HfTiCr4 (P-3m1)

The starting structure is that of TiNbFe4 (P-3m1), with Fe replaced by Cr, and Nb replaced by Hf.

VASP relaxed the atoms and the lattice in PBE, with PBE PAW potentials (Ti_pv, Cr_pv, Hf_pv), a 520 eV cutoff, Gaussian smearing of 0.1 eV and 6×6×3 k-points along the computed cell's own vectors. The spins are collinear and spin–orbit coupling is left out, so no moment has an orbital part. An atom's moment is the part within a sphere round it, so the atoms' moments needn't add up to the cell's.

Computing times, on virtual CPUs of a shared Intel Xeon server
Method | k-points | Work | Runs | Total CPU time
PBE (VASP) | 6×6×3 | 1 cell of 12 atoms, relaxed | 7 | 6.4 h
A total includes any relaxation, mostly from another method's geometry, and further runs for band edges, spin states, other properties or references, whose cells and meshes can differ.

The PBE formation energy is against the pure elements, each relaxed by the same method, and has no fitted corrections. In a test on known compounds, such values lay typically 0.05 eV per atom from measured enthalpies, and over 0.18 in one case of ten. It doesn't show whether the crystal is stable against other compounds.

The crystal is trigonal (P-3m1). Its 12-atom cell in fractional coordinates:
a, b, c = 4.969, 4.969, 7.939 Å; α, β, γ = 90°, 90°, 120°
Ti 0.6667 0.3333 0.9432
Ti 0.3333 0.6667 0.0568
Cr 0 0 0.5
Cr 0 0 0
Cr 0.8305 0.1695 0.2426
Cr 0.8305 0.661 0.2426
Cr 0.339 0.1695 0.2426
Cr 0.1695 0.8305 0.7574
Cr 0.1695 0.339 0.7574
Cr 0.661 0.8305 0.7574
Hf 0.3333 0.6667 0.435
Hf 0.6667 0.3333 0.565

Spin moments in μB, in the same order of atoms:
PBE: 0.00 0.00 0.00 0.00 0.00 0.00 0.00 0.00 0.00 0.00 0.00 0.00

Net spin moment of the 12-atom cell: PBE gives 0.00 μB
Formation energy: PBE gives −0.078 eV/atom
Volume: PBE gives 14.14 Å³ per atom

In PBE the state given has no atom with a moment of 0.1 μB or more, and no gap or one of under 0.1 eV. Its spins started with sizes of 3 μB on Cr. The crystal was first relaxed from a start with parallel spins, and two other patterns of signs were then tried at that geometry. Both ended with much the same moments as the first. An order that wasn't tried may lie lower. The relaxation kept the symmetry of the atoms and their starting spins. Any distortions of under 0.02 Å were then averaged out.